Relaxed structures from a DFT study of interstitial Si in LiNbO3 (R3c)

They can include metastable forms and reference structures, such as a clean host or a free molecule. Learned potentials proposed many of the starting structures, and made any amorphous part.

A periodic cell (Li16Nb16O48Si, charge +3, net moment 1 μB), relaxed in HSE06:
81
Lattice="-5.1376 -8.8986 0 -10.2753 0 0 -5.1376 -2.9662 -9.2559" pbc="T T T"
Nb -17.841 -10.376 -8.667
Nb -12.923 -10.31 -8.603
Nb -15.447 -6.063 -8.637
Nb -10.28 -5.926 -8.436
O -14.505 -10.615 -7.657
O -9.393 -10.514 -7.688
O -14.379 -7.265 -7.667
O -14.704 -4.429 -7.676
O -6.781 -2.87 -7.674
O -12.22 -8.925 -7.634
O -17.396 -8.831 -7.616
O -9.267 -7.215 -7.578
O -11.916 -6.181 -7.59
O -6.728 -6.137 -7.623
O -9.671 -4.398 -7.58
O -11.885 -2.77 -7.638
Li -10.27 -8.8 -7.012
Li -12.772 -4.49 -7.024
Li -7.78 -4.516 -7.017
Li -15.428 -8.904 -6.937
Nb -5.128 -2.952 -6.767
Nb -7.647 -7.485 -6.256
Nb -12.921 -7.419 -6.218
Nb -10.257 -2.904 -6.216
O -16.064 -10.318 -5.343
O -13.874 -8.746 -5.343
O -8.711 -8.693 -5.279
O -11.219 -7.738 -5.344
O -16.323 -7.643 -5.323
O -13.487 -5.927 -5.292
O -8.257 -5.831 -5.349
O -11.391 -4.226 -5.348
O -8.676 -3.157 -5.294
O -5.984 -4.146 -5.18
O -3.719 -3.108 -5.2
O -5.748 -1.671 -5.199
Li -10.264 -5.932 -4.779
Li -17.99 -10.353 -4.714
Li -12.862 -10.377 -4.691
Li -15.411 -5.947 -4.697
Si -5.155 -2.968 -4.104
Nb -10.325 -8.856 -3.974
Nb -7.702 -4.553 -3.989
Nb -15.418 -8.895 -3.898
Nb -12.775 -4.41 -3.949
O -4.361 -1.639 -3.154
O -4.372 -4.3 -3.147
O -6.668 -2.947 -3.128
O -6.796 -9.166 -3.038
O -11.919 -9.09 -3.021
O -9.655 -7.44 -2.983
O -14.813 -7.344 -3.031
O -6.724 -5.779 -2.999
O -11.876 -5.741 -3.009
O -9.306 -4.632 -3.023
O -12.187 -2.943 -3.006
O -9.23 -1.305 -3.041
Li -7.7 -7.487 -2.363
Li -12.896 -7.4 -2.383
Li -10.208 -2.925 -2.36
Li -5.136 -2.975 -1.784
Nb -10.226 -5.903 -1.705
Nb -5.192 -5.929 -1.579
Nb -7.653 -1.462 -1.621
Nb -2.558 -1.526 -1.581
O -8.364 -8.886 -0.778
O -13.794 -6.126 -0.781
O -8.684 -2.784 -0.786
O -13.448 -8.86 -0.731
O -6.131 -7.253 -0.701
O -8.611 -6.174 -0.715
O -10.916 -4.376 -0.683
O -11.22 -1.684 -0.705
O -11.266 -7.174 -0.611
O -5.766 -4.417 -0.642
O -3.576 -2.79 -0.645
O -6.073 -1.702 -0.643
Li -15.383 -8.906 -0.492
Li -2.612 -4.461 -0.026
Li -7.686 -4.399 -0.04
Li -5.11 -0.031 -0.028

A periodic cell (Li16Nb16O48Si, charge +2), relaxed in HSE06:
81
Lattice="-5.1376 -8.8986 0 -10.2753 0 0 -5.1376 -2.9662 -9.2559" pbc="T T T"
Nb -17.98 -10.382 -8.599
Nb -12.893 -10.3 -8.544
Nb -10.327 -6.019 -8.545
Nb -15.312 -5.927 -8.544
O -6.858 -5.992 -7.833
O -9.465 -4.414 -7.83
O -6.802 -2.948 -7.834
O -9.343 -10.647 -7.709
O -17.387 -8.842 -7.702
O -11.808 -2.772 -7.701
O -14.46 -10.526 -7.597
O -12.171 -8.824 -7.639
O -14.405 -7.296 -7.631
O -9.348 -7.261 -7.594
O -11.96 -6.124 -7.631
O -14.725 -4.466 -7.59
Li -15.465 -8.898 -6.982
Li -10.255 -8.95 -6.98
Li -12.81 -4.41 -6.978
Li -7.702 -4.45 -6.626
Nb -12.847 -7.417 -6.268
Nb -7.724 -7.394 -6.263
Nb -10.249 -2.967 -6.266
Nb -5.146 -2.988 -6.258
O -16.025 -10.353 -5.412
O -10.928 -10.342 -5.44
O -8.71 -8.708 -5.412
O -16.345 -7.62 -5.43
O -8.325 -5.877 -5.356
O -11.271 -4.284 -5.429
O -6.164 -4.274 -5.357
O -13.797 -3.184 -5.404
O -8.634 -3.205 -5.352
Li -17.975 -10.377 -5.34
O -13.834 -8.732 -5.33
O -11.214 -7.621 -5.328
O -13.484 -5.898 -5.333
Li -10.254 -5.889 -4.665
Li -5.185 -5.937 -4.668
Li -7.678 -1.521 -4.669
Nb -15.341 -8.896 -3.985
Nb -10.313 -8.836 -3.982
Nb -12.877 -4.516 -3.982
Nb -7.706 -4.448 -3.873
O -6.837 -9.122 -3.191
O -12.184 -2.872 -3.184
O -4.098 -1.363 -3.188
O -11.885 -9.145 -3.057
O -14.817 -7.386 -3.057
O -11.836 -5.727 -3.052
O -4.194 -4.653 -3.051
O -9.639 -7.394 -3.048
O -6.706 -5.768 -3.029
O -9.352 -4.667 -3.033
O -7.067 -2.924 -3.028
O -9.291 -1.304 -3.047
Si -2.569 -1.485 -2.569
Li -7.712 -7.474 -2.299
Li -12.843 -7.422 -2.333
Li -10.322 -2.936 -2.302
Li -5.088 -2.944 -2.3
Nb -10.271 -5.903 -1.608
Nb -5.167 -5.942 -1.611
Nb -7.688 -1.504 -1.608
O -13.453 -8.862 -0.759
O -11.292 -7.221 -0.757
O -6.15 -7.237 -0.73
O -13.798 -6.168 -0.75
O -8.638 -6.106 -0.694
O -10.902 -4.409 -0.725
O -5.808 -4.423 -0.699
O -8.68 -2.824 -0.699
O -6.076 -1.706 -0.724
O -8.473 -8.712 -0.617
O -3.631 -2.978 -0.61
O -11.018 -1.657 -0.611
Li -10.377 -8.865 -0.082
Li -15.334 -8.824 -0.08
Li -12.823 -4.552 -0.079
Nb -2.571 -1.482 -0.101
Li -7.708 -4.455 -0.047

A periodic cell (Li16Nb16O48Si, charge +1, net moment 1 μB), relaxed in HSE06:
81
Lattice="-5.1376 -8.8986 0 -10.2753 0 0 -5.1376 -2.9662 -9.2559" pbc="T T T"
Li -15.435 -11.81 -9.249
Li -15.385 -2.984 -9.201
Nb -15.301 -6.038 -8.812
Nb -17.884 -10.272 -8.574
Nb -12.845 -10.432 -8.488
Nb -10.254 -5.852 -8.544
O -14.439 -4.403 -8.068
O -14.349 -7.292 -7.768
O -17.304 -8.761 -7.676
O -9.151 -7.126 -7.674
O -6.778 -2.829 -7.68
O -11.824 -2.699 -7.662
O -14.495 -10.558 -7.6
O -12.196 -8.829 -7.608
O -11.859 -6.129 -7.645
O -9.664 -4.339 -7.633
O -9.307 -10.451 -7.545
O -6.504 -5.869 -7.389
Li -12.595 -4.378 -7.146
Li -15.413 -8.848 -6.956
Li -10.257 -8.702 -6.979
Li -7.825 -4.341 -6.847
Nb -15.274 -4.775 -6.386
Nb -12.843 -7.472 -6.3
Si -4.808 -2.375 -6.264
Nb -7.711 -7.318 -6.175
Nb -10.287 -2.909 -6.182
O -13.732 -5.786 -5.518
O -10.832 -10.231 -5.396
O -11.368 -4.228 -5.39
O -13.864 -3.133 -5.389
O -16.073 -10.294 -5.307
O -13.857 -8.668 -5.325
O -8.685 -8.659 -5.327
O -16.352 -7.58 -5.272
O -11.262 -7.552 -5.337
O -8.43 -5.881 -5.287
O -8.68 -3.166 -5.284
O -6.293 -4.476 -5.067
Li -10.353 -5.859 -4.655
Li -7.612 -1.52 -4.686
Li -7.681 -10.328 -4.581
Li -5.414 -6.1 -4.151
Nb -15.434 -8.882 -3.883
Nb -10.283 -8.882 -3.923
Nb -12.92 -4.415 -3.924
Nb -7.749 -4.419 -3.797
O -11.927 -9.114 -3.06
O -11.958 -5.757 -3.111
O -12.281 -2.913 -3.054
O -6.802 -9.101 -3.011
O -14.843 -7.356 -2.963
O -9.681 -7.344 -3.031
O -4.27 -4.684 -3.016
O -9.489 -4.647 -3.039
O -7.071 -2.883 -3.02
O -9.292 -1.282 -3.023
O -4.154 -1.27 -3.022
O -6.823 -5.754 -2.834
Li -10.329 -2.926 -2.478
Li -5.146 -2.955 -2.379
Li -12.888 -7.403 -2.346
Li -7.757 -7.416 -2.265
Nb -10.27 -5.924 -1.655
Nb -7.702 -1.415 -1.607
Nb -2.593 -1.438 -1.589
Nb -5.176 -5.913 -1.5
O -8.661 -2.885 -0.892
O -13.474 -8.796 -0.75
O -11.036 -4.443 -0.758
O -11.225 -1.709 -0.761
O -8.37 -8.82 -0.706
O -11.331 -7.234 -0.732
O -13.799 -6.105 -0.656
O -8.713 -6.131 -0.716
O -3.591 -2.765 -0.728
O -6.086 -1.646 -0.682
O -6.147 -7.234 -0.625
O -5.772 -4.381 -0.648
Li -2.655 -4.437 -0.062
Li -7.665 -4.485 -0.036

A periodic cell (Li16Nb16O48Si), relaxed in HSE06:
81
Lattice="-5.1376 -8.8986 0 -10.2753 0 0 -5.1376 -2.9662 -9.2559" pbc="T T T"
Li -15.354 -2.95 -9.176
Nb -15.294 -5.947 -8.757
Nb -17.881 -10.277 -8.588
Nb -12.855 -10.438 -8.504
Nb -10.262 -5.857 -8.538
O -14.328 -4.37 -8.08
O -14.332 -7.303 -7.775
O -17.312 -8.773 -7.676
O -9.183 -7.145 -7.668
O -6.819 -2.87 -7.729
O -11.808 -2.695 -7.671
O -14.5 -10.552 -7.602
O -9.302 -10.478 -7.552
O -12.192 -8.848 -7.602
O -11.862 -6.12 -7.632
O -9.665 -4.346 -7.629
O -6.593 -5.922 -7.385
Li -12.593 -4.359 -7.134
Li -15.419 -8.831 -6.987
Li -10.257 -8.743 -6.948
Li -7.831 -4.348 -6.835
Nb -15.277 -4.852 -6.453
Nb -12.861 -7.483 -6.319
Si -4.776 -2.425 -6.252
Nb -7.719 -7.297 -6.18
Nb -10.291 -2.905 -6.184
O -13.762 -5.805 -5.513
O -10.817 -10.263 -5.403
O -11.365 -4.233 -5.393
O -13.798 -3.08 -5.36
O -16.079 -10.295 -5.303
O -13.871 -8.673 -5.329
O -8.693 -8.67 -5.336
O -16.364 -7.577 -5.261
O -11.276 -7.567 -5.346
O -8.476 -5.898 -5.277
O -8.684 -3.157 -5.289
O -6.332 -4.507 -5.081
Li -7.582 -1.529 -4.674
Li -7.684 -10.307 -4.583
Li -10.368 -5.869 -4.624
Li -5.399 -6.08 -4.149
Nb -15.432 -8.878 -3.881
Nb -10.272 -8.881 -3.937
Nb -12.928 -4.387 -3.931
Nb -7.72 -4.425 -3.825
O -11.923 -9.126 -3.082
O -11.964 -5.744 -3.12
O -6.801 -9.099 -3.011
O -14.835 -7.35 -2.964
O -9.694 -7.356 -3.037
O -9.482 -4.654 -3.038
O -4.275 -4.665 -3.017
O -12.264 -2.917 -3.027
O -7.068 -2.872 -3.026
O -9.3 -1.278 -3.018
O -4.145 -1.275 -3.019
O -6.818 -5.76 -2.826
Li -10.3 -2.945 -2.414
Li -5.156 -2.937 -2.389
Li -12.862 -7.419 -2.348
Li -7.782 -7.407 -2.269
Nb -10.275 -5.871 -1.653
Nb -7.703 -1.426 -1.608
Nb -2.592 -1.441 -1.587
Nb -5.177 -5.905 -1.496
O -8.644 -2.881 -0.901
O -13.47 -8.778 -0.785
O -8.387 -8.815 -0.728
O -11.336 -7.225 -0.74
O -8.709 -6.138 -0.721
O -11.026 -4.44 -0.742
O -3.581 -2.762 -0.715
O -11.222 -1.681 -0.742
O -6.077 -1.64 -0.683
O -6.137 -7.232 -0.621
O -13.804 -6.082 -0.646
O -5.786 -4.375 -0.649
Li -7.707 -4.483 -0.051
Li -10.31 -8.836 -0.013
Li -2.612 -4.418 -0.014

A periodic cell (Li16Nb16O48Si, charge +3, net moment 1 μB), relaxed in HSE06:
81
Lattice="-5.1376 -8.8986 0 -10.2753 0 0 -5.1376 -2.9662 -9.2559" pbc="T T T"
Li -17.976 -7.471 -9.208
Li -12.76 -7.425 -8.823
Nb -18.003 -10.461 -8.551
Nb -12.812 -10.444 -8.486
Nb -15.357 -5.995 -8.527
Nb -10.28 -5.982 -8.535
O -9.358 -10.696 -7.672
O -14.482 -10.619 -7.714
O -17.362 -8.94 -7.686
O -9.257 -7.297 -7.702
O -6.729 -6.254 -7.698
O -9.652 -4.442 -7.687
O -6.714 -2.889 -7.659
O -12.178 -8.932 -7.618
O -14.352 -7.31 -7.634
O -11.878 -6.212 -7.58
O -14.75 -4.491 -7.639
O -11.854 -2.853 -7.639
Li -7.724 -4.585 -7.147
Li -10.22 -8.956 -6.981
Li -15.409 -8.923 -6.985
Li -12.833 -4.528 -6.984
Nb -7.687 -7.517 -6.267
Nb -10.335 -2.982 -6.279
Nb -5.128 -3.046 -6.231
Nb -12.81 -7.477 -6.144
O -8.709 -8.818 -5.392
O -16.338 -7.691 -5.382
O -8.366 -5.956 -5.444
O -8.623 -3.219 -5.372
O -16.054 -10.379 -5.335
O -10.864 -10.432 -5.314
O -13.858 -8.778 -5.271
O -11.182 -7.681 -5.259
O -13.476 -5.967 -5.315
O -6.107 -4.393 -5.338
O -11.225 -4.283 -5.325
O -13.769 -3.27 -5.335
Li -10.268 -5.96 -4.756
Li -15.386 -6.037 -4.733
Li -12.86 -1.575 -4.719
Li -7.693 -1.508 -4.628
Nb -7.787 -4.483 -4.158
Nb -12.829 -4.52 -4.003
Nb -10.205 -9.003 -3.919
Nb -15.394 -8.919 -3.924
O -11.777 -5.855 -3.069
O -9.315 -4.749 -3.067
O -11.844 -9.227 -3.031
O -14.78 -7.413 -3.046
O -4.297 -4.714 -2.975
O -7.119 -3.137 -3.004
O -12.176 -2.831 -3.032
O -4.116 -1.397 -3.046
O -9.304 -1.333 -3.013
O -6.867 -8.806 -2.948
O -9.275 -7.533 -2.948
O -6.957 -6.048 -2.926
Li -12.846 -7.538 -2.367
Li -10.248 -3.014 -2.409
Li -5.174 -2.991 -2.357
Si -7.682 -7.465 -2.087
Nb -10.386 -5.981 -1.661
Nb -5.065 -5.875 -1.688
Li -7.739 -4.53 -1.659
Nb -2.497 -1.658 -1.646
Nb -7.691 -1.548 -1.602
O -8.279 -8.754 -0.918
O -6.311 -7.324 -0.897
O -8.541 -6.273 -0.92
O -11.294 -7.322 -0.755
O -13.474 -8.948 -0.725
O -13.832 -6.228 -0.693
O -10.869 -4.515 -0.71
O -5.901 -4.479 -0.7
O -8.64 -2.952 -0.739
O -3.554 -2.817 -0.695
O -11.17 -1.764 -0.698
O -6.065 -1.771 -0.733
Li -5.084 -0.057 -0.113
Li -10.288 -0.044 -0.108

A periodic cell (Li16Nb16O48Si, charge +4), relaxed in DD-RSH-CAM:
81
Lattice="-5.1376 -8.8986 0 -10.2753 0 0 -5.1376 -2.9662 -9.2559" pbc="T T T"
Li -17.974 -7.466 -9.186
Li -12.762 -7.413 -8.802
Nb -17.995 -10.47 -8.543
Nb -12.832 -10.433 -8.459
Nb -15.353 -6.002 -8.523
Nb -10.278 -5.958 -8.512
O -9.333 -10.717 -7.665
O -14.473 -10.642 -7.674
O -17.384 -8.941 -7.69
O -9.246 -7.273 -7.715
O -6.717 -6.267 -7.706
O -9.667 -4.449 -7.665
O -6.712 -2.856 -7.659
O -12.204 -8.922 -7.616
O -14.338 -7.272 -7.618
O -11.864 -6.229 -7.578
O -14.782 -4.487 -7.65
O -11.835 -2.837 -7.626
Li -7.713 -4.586 -7.145
Li -10.207 -8.955 -6.995
Li -15.41 -8.896 -6.98
Li -12.851 -4.531 -6.991
Nb -7.687 -7.511 -6.272
Nb -10.353 -2.976 -6.249
Nb -5.128 -3.045 -6.232
Nb -12.798 -7.467 -6.122
O -8.717 -8.791 -5.401
O -16.347 -7.714 -5.391
O -8.342 -5.958 -5.439
O -16.046 -10.395 -5.305
O -10.836 -10.432 -5.313
O -13.852 -8.742 -5.274
O -13.422 -5.941 -5.283
O -6.124 -4.368 -5.331
O -11.294 -4.277 -5.316
O -13.793 -3.294 -5.32
O -8.662 -3.247 -5.344
O -11.187 -7.687 -5.241
Li -15.386 -6.036 -4.766
Li -10.27 -5.948 -4.777
Li -12.894 -1.566 -4.781
Li -7.689 -1.506 -4.633
Nb -7.797 -4.492 -4.156
Nb -10.189 -9.014 -3.928
Nb -15.397 -8.891 -3.916
Nb -12.844 -4.483 -3.947
O -14.786 -7.391 -3.062
O -11.789 -5.807 -3.052
O -9.304 -4.777 -3.062
O -4.068 -1.395 -3.069
O -11.805 -9.25 -3.026
O -4.211 -4.738 -3.019
O -7.142 -3.151 -3.002
O -12.21 -2.936 -3.046
O -9.303 -1.292 -3.009
O -6.851 -8.799 -2.936
O -9.268 -7.554 -2.934
O -6.96 -6.051 -2.918
Li -12.844 -7.554 -2.377
Li -10.22 -3.013 -2.401
Li -5.184 -2.984 -2.396
Si -7.682 -7.457 -2.095
Nb -10.376 -5.983 -1.667
Nb -5.089 -5.917 -1.655
Li -7.754 -4.525 -1.651
Nb -7.683 -1.552 -1.6
Nb -2.521 -1.623 -1.633
O -8.247 -8.77 -0.907
O -6.297 -7.309 -0.903
O -8.537 -6.307 -0.917
O -11.301 -7.298 -0.762
O -13.44 -8.951 -0.724
O -13.873 -6.247 -0.68
O -10.82 -4.533 -0.701
O -5.86 -4.495 -0.742
O -8.644 -2.933 -0.741
O -3.554 -2.769 -0.694
O -11.194 -1.794 -0.744
O -6.071 -1.797 -0.727
Li -10.275 -0.069 -0.109
Li -5.112 -0.054 -0.125

A periodic cell (Li16Nb16O48Si, charge +3, net moment 1 μB), relaxed in DD-RSH-CAM:
81
Lattice="-5.1376 -8.8986 0 -10.2753 0 0 -5.1376 -2.9662 -9.2559" pbc="T T T"
Nb -17.828 -10.366 -8.659
Nb -12.927 -10.316 -8.604
Nb -15.464 -6.074 -8.637
Nb -10.279 -5.93 -8.44
O -14.497 -10.634 -7.656
O -9.383 -10.522 -7.674
O -14.372 -7.241 -7.656
O -14.718 -4.42 -7.673
O -6.77 -2.846 -7.667
O -12.251 -8.926 -7.642
O -17.399 -8.826 -7.622
O -9.265 -7.202 -7.575
O -11.899 -6.191 -7.585
O -6.72 -6.143 -7.618
O -9.691 -4.408 -7.578
O -11.883 -2.75 -7.624
Li -10.28 -8.796 -7.034
Li -12.764 -4.494 -7.036
Li -7.787 -4.514 -7.032
Li -15.422 -8.904 -6.93
Nb -5.122 -2.956 -6.767
Nb -7.659 -7.488 -6.241
Nb -12.922 -7.416 -6.218
Nb -10.256 -2.906 -6.215
O -11.231 -7.765 -5.352
O -8.222 -5.831 -5.351
O -16.036 -10.318 -5.34
O -13.886 -8.722 -5.34
O -8.711 -8.687 -5.293
O -16.342 -7.66 -5.321
O -13.463 -5.929 -5.284
O -11.401 -4.2 -5.342
O -8.683 -3.172 -5.301
O -5.974 -4.132 -5.173
O -3.724 -3.109 -5.193
O -5.74 -1.68 -5.189
Li -10.257 -5.933 -4.793
Li -17.986 -10.352 -4.721
Li -12.867 -10.38 -4.704
Li -15.404 -5.948 -4.709
Si -5.15 -2.966 -4.111
Nb -10.344 -8.867 -3.97
Nb -7.689 -4.545 -3.981
Nb -15.418 -8.898 -3.89
Nb -12.776 -4.397 -3.947
O -4.363 -4.288 -3.158
O -4.373 -1.638 -3.165
O -6.663 -2.961 -3.141
O -6.784 -9.18 -3.033
O -11.922 -9.106 -3.021
O -9.658 -7.47 -3.004
O -14.834 -7.346 -3.028
O -6.717 -5.765 -2.999
O -11.864 -5.713 -3.005
O -9.279 -4.626 -3.042
O -12.2 -2.94 -3
O -9.225 -1.285 -3.033
Li -7.704 -7.499 -2.362
Li -12.907 -7.39 -2.391
Li -10.195 -2.923 -2.355
Li -5.136 -2.977 -1.788
Nb -10.219 -5.91 -1.722
Nb -5.199 -5.936 -1.571
Nb -7.661 -1.452 -1.599
Nb -2.55 -1.527 -1.571
O -8.348 -8.896 -0.775
O -13.814 -6.138 -0.781
O -8.682 -2.768 -0.791
O -13.445 -8.864 -0.715
O -6.136 -7.242 -0.696
O -8.627 -6.2 -0.718
O -10.902 -4.355 -0.666
O -11.231 -1.682 -0.695
O -11.3 -7.189 -0.608
O -5.751 -4.421 -0.643
O -3.583 -2.774 -0.647
O -6.085 -1.719 -0.644
Li -15.389 -8.903 -0.497
Li -2.616 -4.459 -0.035
Li -7.686 -4.397 -0.044
Li -5.107 -0.043 -0.026

A periodic cell (Li16Nb16O48Si, charge +2), relaxed in DD-RSH-CAM:
81
Lattice="-5.1376 -8.8986 0 -10.2753 0 0 -5.1376 -2.9662 -9.2559" pbc="T T T"
Nb -17.981 -10.381 -8.599
Nb -12.901 -10.305 -8.539
Nb -10.317 -6.021 -8.54
Nb -15.316 -5.92 -8.537
O -6.844 -6.002 -7.837
O -9.481 -4.421 -7.834
O -6.801 -2.931 -7.84
O -9.331 -10.664 -7.71
O -17.409 -8.844 -7.704
O -11.799 -2.752 -7.703
O -14.45 -10.53 -7.586
O -12.192 -8.827 -7.631
O -14.396 -7.277 -7.624
O -9.349 -7.249 -7.583
O -11.947 -6.141 -7.625
O -14.735 -4.473 -7.58
Li -10.257 -8.953 -6.984
Li -15.467 -8.894 -6.986
Li -12.806 -4.41 -6.983
Li -7.703 -4.45 -6.625
Nb -12.847 -7.417 -6.263
Nb -7.727 -7.395 -6.262
Nb -10.248 -2.963 -6.264
Nb -5.143 -2.991 -6.258
Li -17.976 -10.378 -5.359
O -16.013 -10.358 -5.412
O -10.908 -10.35 -5.442
O -8.713 -8.695 -5.412
O -16.36 -7.634 -5.433
O -8.305 -5.88 -5.357
O -11.275 -4.264 -5.433
O -6.172 -4.255 -5.358
O -13.806 -3.194 -5.405
O -8.646 -3.22 -5.353
O -13.846 -8.71 -5.324
O -11.226 -7.643 -5.323
O -13.459 -5.899 -5.327
Li -10.252 -5.887 -4.672
Li -5.187 -5.937 -4.674
Li -7.676 -1.522 -4.676
Nb -15.337 -8.894 -3.989
Nb -10.317 -8.834 -3.987
Nb -12.876 -4.521 -3.985
Nb -7.706 -4.448 -3.882
O -6.829 -9.142 -3.197
O -12.205 -2.868 -3.193
O -4.084 -1.346 -3.196
O -11.868 -9.166 -3.056
O -14.844 -7.388 -3.055
O -11.824 -5.702 -3.051
O -9.659 -7.404 -3.046
O -6.693 -5.741 -3.026
O -9.335 -4.69 -3.031
O -4.176 -4.665 -3.048
O -7.097 -2.926 -3.027
O -9.289 -1.282 -3.044
Si -2.569 -1.485 -2.587
Li -7.711 -7.477 -2.302
Li -12.842 -7.422 -2.333
Li -10.325 -2.934 -2.304
Li -5.086 -2.942 -2.304
Nb -10.27 -5.902 -1.605
Nb -5.168 -5.942 -1.607
Nb -7.687 -1.504 -1.606
O -13.433 -8.865 -0.757
O -11.3 -7.203 -0.755
O -6.16 -7.217 -0.731
O -13.809 -6.184 -0.749
O -8.649 -6.123 -0.691
O -10.879 -4.411 -0.726
O -5.788 -4.425 -0.695
O -8.689 -2.804 -0.696
O -6.088 -1.726 -0.725
O -8.467 -8.721 -0.601
O -3.627 -2.969 -0.595
O -11.028 -1.659 -0.595
Li -10.381 -8.867 -0.09
Li -15.333 -8.819 -0.088
Li -12.819 -4.555 -0.087
Li -7.708 -4.454 -0.059
Nb -2.571 -1.483 -0.1

A periodic cell (Li16Nb16O48Si, charge +1, net moment 1 μB), relaxed in DD-RSH-CAM:
81
Lattice="-5.1376 -8.8986 0 -10.2753 0 0 -5.1376 -2.9662 -9.2559" pbc="T T T"
Li -15.437 -11.815 -9.255
Li -15.385 -2.989 -9.188
Nb -15.305 -6.036 -8.809
Nb -17.872 -10.27 -8.575
Nb -10.249 -5.854 -8.55
Nb -12.856 -10.431 -8.498
O -14.463 -4.401 -8.047
O -14.339 -7.276 -7.776
O -17.314 -8.768 -7.677
O -9.14 -7.109 -7.677
O -11.844 -6.14 -7.651
O -6.81 -2.821 -7.705
O -11.825 -2.689 -7.66
O -14.496 -10.57 -7.606
O -12.224 -8.833 -7.599
O -9.688 -4.344 -7.638
O -9.288 -10.46 -7.528
O -6.481 -5.851 -7.352
Li -12.58 -4.385 -7.163
Li -15.41 -8.848 -6.964
Li -10.265 -8.706 -6.981
Li -7.832 -4.336 -6.863
Nb -15.268 -4.769 -6.368
Nb -12.846 -7.471 -6.312
Nb -7.714 -7.316 -6.174
Nb -10.284 -2.91 -6.188
Si -4.773 -2.362 -6.244
O -13.716 -5.761 -5.539
O -10.804 -10.226 -5.391
O -11.365 -4.208 -5.386
O -13.87 -3.135 -5.376
O -16.046 -10.301 -5.303
O -13.875 -8.631 -5.333
O -8.695 -8.637 -5.327
O -16.375 -7.595 -5.261
O -11.283 -7.563 -5.34
O -8.421 -5.889 -5.284
O -8.686 -3.188 -5.294
O -6.281 -4.498 -5.056
Li -10.351 -5.862 -4.655
Li -7.606 -1.529 -4.687
Li -7.659 -10.314 -4.562
Li -5.441 -6.118 -4.136
Nb -15.429 -8.885 -3.887
Nb -10.282 -8.876 -3.922
Nb -12.919 -4.412 -3.921
Nb -7.75 -4.429 -3.804
O -11.915 -9.136 -3.063
O -11.951 -5.741 -3.115
O -12.298 -2.916 -3.051
O -6.785 -9.126 -3.016
O -14.864 -7.358 -2.965
O -9.708 -7.344 -3.03
O -9.468 -4.66 -3.031
O -4.256 -4.697 -3.013
O -7.092 -2.9 -3.026
O -9.28 -1.26 -3.025
O -4.145 -1.245 -3.027
O -6.821 -5.744 -2.829
Li -10.319 -2.926 -2.476
Li -5.146 -2.956 -2.386
Li -12.892 -7.404 -2.342
Li -7.759 -7.414 -2.27
Nb -10.271 -5.915 -1.655
Nb -7.699 -1.418 -1.609
Nb -2.59 -1.438 -1.591
Nb -5.179 -5.917 -1.498
O -8.674 -2.855 -0.889
O -11.024 -4.45 -0.758
O -11.245 -1.723 -0.756
O -13.455 -8.816 -0.742
O -8.355 -8.818 -0.721
O -11.338 -7.216 -0.725
O -8.726 -6.138 -0.725
O -3.601 -2.745 -0.733
O -6.095 -1.665 -0.686
O -6.156 -7.21 -0.621
O -13.814 -6.128 -0.647
O -5.752 -4.39 -0.646
Li -2.665 -4.446 -0.087
Li -7.659 -4.476 -0.04

A periodic cell (Li16Nb16O48Si), relaxed in DD-RSH-CAM:
81
Lattice="-5.1376 -8.8986 0 -10.2753 0 0 -5.1376 -2.9662 -9.2559" pbc="T T T"
Li -15.352 -2.951 -9.171
Nb -15.293 -5.942 -8.745
Nb -17.877 -10.274 -8.585
Nb -12.864 -10.433 -8.509
Nb -10.26 -5.859 -8.54
O -14.346 -4.37 -8.071
O -14.322 -7.29 -7.78
O -17.325 -8.777 -7.678
O -9.172 -7.127 -7.67
O -6.836 -2.851 -7.744
O -11.806 -2.682 -7.671
O -14.497 -10.566 -7.604
O -12.216 -8.851 -7.595
O -11.848 -6.131 -7.635
O -9.686 -4.351 -7.631
O -9.285 -10.489 -7.536
O -6.579 -5.92 -7.362
Li -12.586 -4.36 -7.156
Li -15.418 -8.83 -6.999
Li -10.261 -8.744 -6.949
Li -7.836 -4.341 -6.846
Nb -15.274 -4.851 -6.445
Nb -12.864 -7.481 -6.323
Nb -7.721 -7.294 -6.178
Nb -10.29 -2.906 -6.187
Si -4.754 -2.42 -6.241
O -13.749 -5.793 -5.526
O -10.788 -10.262 -5.399
O -11.37 -4.212 -5.393
O -13.803 -3.085 -5.352
O -16.055 -10.301 -5.3
O -13.885 -8.644 -5.333
O -8.702 -8.649 -5.335
O -16.385 -7.592 -5.251
O -11.293 -7.58 -5.347
O -8.468 -5.906 -5.272
O -8.693 -3.178 -5.296
O -6.333 -4.524 -5.074
Li -7.573 -1.538 -4.678
Li -7.673 -10.299 -4.58
Li -10.368 -5.869 -4.626
Li -5.413 -6.092 -4.141
Nb -15.431 -8.881 -3.883
Nb -10.27 -8.878 -3.937
Nb -12.927 -4.384 -3.93
Nb -7.716 -4.432 -3.83
O -11.909 -9.147 -3.083
O -11.957 -5.725 -3.125
O -6.785 -9.121 -3.01
O -14.857 -7.353 -2.965
O -9.718 -7.358 -3.035
O -9.465 -4.669 -3.029
O -4.264 -4.679 -3.019
O -12.283 -2.92 -3.023
O -7.087 -2.885 -3.028
O -9.29 -1.258 -3.019
O -4.137 -1.253 -3.021
O -6.813 -5.748 -2.822
Li -10.293 -2.946 -2.414
Li -5.156 -2.936 -2.401
Li -12.862 -7.421 -2.349
Li -7.784 -7.403 -2.273
Nb -10.276 -5.868 -1.652
Nb -7.699 -1.428 -1.611
Nb -2.59 -1.44 -1.586
Nb -5.179 -5.907 -1.495
O -8.654 -2.853 -0.896
O -13.447 -8.791 -0.779
O -8.371 -8.814 -0.736
O -11.344 -7.206 -0.734
O -8.722 -6.146 -0.727
O -11.009 -4.446 -0.738
O -3.59 -2.742 -0.716
O -11.241 -1.699 -0.734
O -6.088 -1.657 -0.684
O -6.145 -7.209 -0.617
O -13.819 -6.105 -0.641
O -5.767 -4.382 -0.646
Li -7.707 -4.477 -0.06
Li -10.313 -8.839 -0.021
Li -2.617 -4.426 -0.031
